Relaxed structures: Ti2MnPt2CuAl2

One point defect at a time was put into Ti2MnPt2CuAl2: Cu vacancy; Pt vacancy (site 2 of 2). The perfect cell has 32 atoms. Its lattice was held, and the atoms relaxed.

Ti2MnPt2CuAl2 (P-4m2), relaxed in r2SCAN+SOC:
{"group": "P-4m2", "cell": {"a": 4.277, "c": 6.093}, "sites": [["Al", "2g", 0, 0.5, 0.7492], ["Cu", "1c", 0.5, 0.5, 0.5], ["Mn", "1a", 0, 0, 0], ["Pt", "1b", 0.5, 0.5, 0], ["Pt", "1d", 0, 0, 0.5], ["Ti", "2g", 0, 0.5, 0.2464]]}

A neutral Cu vacancy in Ti2MnPt2CuAl2 (P-4m2), 32-atom cell, relaxed in r2SCAN:
{"group": "I-4m2", "cell": {"a": 8.558, "c": 12.197}, "sites": [["Al", "8i", 0, 0.2497, 0.6244], ["Al", "8i", 0, 0.2513, 0.1264], ["Cu", "2d", 0, 0.5, 0.75], ["Cu", "4e", 0, 0, 0.2517], ["Mn", "8g", 0.2497, 0.2497, 0], ["Pt", "2a", 0, 0, 0], ["Pt", "2b", 0, 0, 0.5], ["Pt", "4f", 0, 0.5, 0.0006], ["Pt", "8h", 0.2494, 0.2506, 0.75], ["Ti", "8i", 0, 0.25, 0.8775], ["Ti", "8i", 0, 0.2552, 0.3742]]}

A neutral Cu vacancy in Ti2MnPt2CuAl2 (P-4m2), 32-atom cell, relaxed in PBEsol:
{"group": "I-4m2", "cell": {"a": 8.512, "c": 12.163}, "sites": [["Al", "8i", 0, 0.2494, 0.6248], ["Al", "8i", 0, 0.2522, 0.1274], ["Cu", "2d", 0, 0.5, 0.75], ["Cu", "4e", 0, 0, 0.2513], ["Mn", "8g", 0.2499, 0.2499, 0], ["Pt", "2a", 0, 0, 0], ["Pt", "2b", 0, 0, 0.5], ["Pt", "4f", 0, 0.5, 0.0003], ["Pt", "8h", 0.2489, 0.2511, 0.75], ["Ti", "8i", 0, 0.2497, 0.8784], ["Ti", "8i", 0, 0.255, 0.3746]]}

A neutral Cu vacancy in Ti2MnPt2CuAl2 (P-4m2), 32-atom cell, relaxed in r2SCAN+SOC:
{"group": "I-4m2", "cell": {"a": 8.554, "c": 12.186}, "sites": [["Al", "8i", 0, 0.2497, 0.6245], ["Al", "8i", 0, 0.2515, 0.1265], ["Cu", "2d", 0, 0.5, 0.75], ["Cu", "4e", 0, 0, 0.2518], ["Mn", "8g", 0.2497, 0.2497, 0], ["Pt", "2a", 0, 0, 0], ["Pt", "2b", 0, 0, 0.5], ["Pt", "4f", 0, 0.5, 0.0005], ["Pt", "8h", 0.2494, 0.2506, 0.75], ["Ti", "8i", 0, 0.25, 0.8775], ["Ti", "8i", 0, 0.2554, 0.3741]]}

A neutral Pt vacancy (site 2 of 2) in Ti2MnPt2CuAl2 (P-4m2), 32-atom cell, relaxed in r2SCAN:
{"group": "I-4m2", "cell": {"a": 8.558, "c": 12.197}, "sites": [["Al", "8i", 0, 0.2445, 0.1228], ["Al", "8i", 0, 0.2534, 0.6262], ["Cu", "8g", 0.2498, 0.2498, 0], ["Mn", "2c", 0, 0.5, 0.25], ["Mn", "2d", 0, 0.5, 0.75], ["Mn", "4e", 0, 0, 0.2531], ["Pt", "2b", 0, 0, 0.5], ["Pt", "4f", 0, 0.5, 0.5009], ["Pt", "8h", 0.2498, 0.2502, 0.75], ["Ti", "8i", 0, 0.231, 0.8786], ["Ti", "8i", 0, 0.2513, 0.3721]]}

A neutral Pt vacancy (site 2 of 2) in Ti2MnPt2CuAl2 (P-4m2), 32-atom cell, relaxed in PBEsol:
{"group": "I-4m2", "cell": {"a": 8.512, "c": 12.163}, "sites": [["Al", "8i", 0, 0.2434, 0.1214], ["Al", "8i", 0, 0.2532, 0.6257], ["Cu", "8g", 0.2492, 0.2492, 0.5], ["Mn", "2c", 0, 0.5, 0.25], ["Mn", "2d", 0, 0.5, 0.75], ["Mn", "4e", 0, 0, 0.2537], ["Pt", "2b", 0, 0, 0.5], ["Pt", "4f", 0, 0.5, 0.5015], ["Pt", "8h", 0.2496, 0.2504, 0.75], ["Ti", "8i", 0, 0.2307, 0.8784], ["Ti", "8i", 0, 0.2518, 0.3715]]}

A neutral Pt vacancy (site 2 of 2) in Ti2MnPt2CuAl2 (P-4m2), 32-atom cell, relaxed in r2SCAN+SOC:
{"group": "I-4m2", "cell": {"a": 8.554, "c": 12.186}, "sites": [["Al", "8i", 0, 0.2445, 0.1227], ["Al", "8i", 0, 0.2533, 0.6261], ["Cu", "8g", 0.2498, 0.2498, 0], ["Mn", "2c", 0, 0.5, 0.25], ["Mn", "2d", 0, 0.5, 0.75], ["Mn", "4e", 0, 0, 0.2532], ["Pt", "2b", 0, 0, 0.5], ["Pt", "4f", 0, 0.5, 0.5009], ["Pt", "8h", 0.2498, 0.2502, 0.75], ["Ti", "8i", 0, 0.2313, 0.8785], ["Ti", "8i", 0, 0.2513, 0.3721]]}
